Relaxed structures: SnGe2SeTe2

One point defect at a time was put into SnGe2SeTe2: Sn-on-Ge antisite (6-fold site); Ge-on-Se antisite. The perfect cell has 24 atoms. Its lattice was held, and the atoms relaxed.

A neutral Sn-on-Ge antisite (6-fold site) in SnGe2SeTe2 (P3m1), 24-atom cell, relaxed in PBE (GPAW):
{"group": "P3m1", "cell": {"a": 8.463, "c": 10.906}, "sites": [["Ge", "1c", "2/3", "1/3", 0.67], ["Ge", "3d", 0.1662, 0.3324, 0.6673], ["Ge", "3d", 0.3357, 0.1678, 0.997], ["Se", "1c", "2/3", "1/3", 0.1801], ["Se", "3d", 0.165, 0.3301, 0.1856], ["Sn", "1a", 0, 0, 0.3226], ["Sn", "1b", "1/3", "2/3", 0.0097], ["Sn", "3d", 0.5012, 0.0024, 0.318], ["Te", "1a", 0, 0, 0.8625], ["Te", "1b", "1/3", "2/3", 0.5327], ["Te", "3d", 0.3328, 0.1664, 0.5328], ["Te", "3d", 0.5052, 0.0104, 0.8574]]}

A neutral Ge-on-Se antisite in SnGe2SeTe2 (P3m1), 24-atom cell, relaxed in PBE (GPAW):
{"group": "P3m1", "cell": {"a": 8.463, "c": 10.906}, "sites": [["Ge", "1a", 0, 0, 0.0028], ["Ge", "1b", "1/3", "2/3", 0.1657], ["Ge", "1b", "1/3", "2/3", 0.6669], ["Ge", "3d", 0.0145, 0.5073, 0.003], ["Ge", "3d", 0.3345, 0.1673, 0.6714], ["Se", "3d", 0.3291, 0.1645, 0.1867], ["Sn", "1c", "2/3", "1/3", 0.3188], ["Sn", "3d", 0.1733, 0.3466, 0.3096], ["Te", "1a", 0, 0, 0.5318], ["Te", "1c", "2/3", "1/3", 0.8647], ["Te", "3d", 0.1661, 0.3322, 0.8629], ["Te", "3d", 0.5007, 0.0013, 0.5336]]}
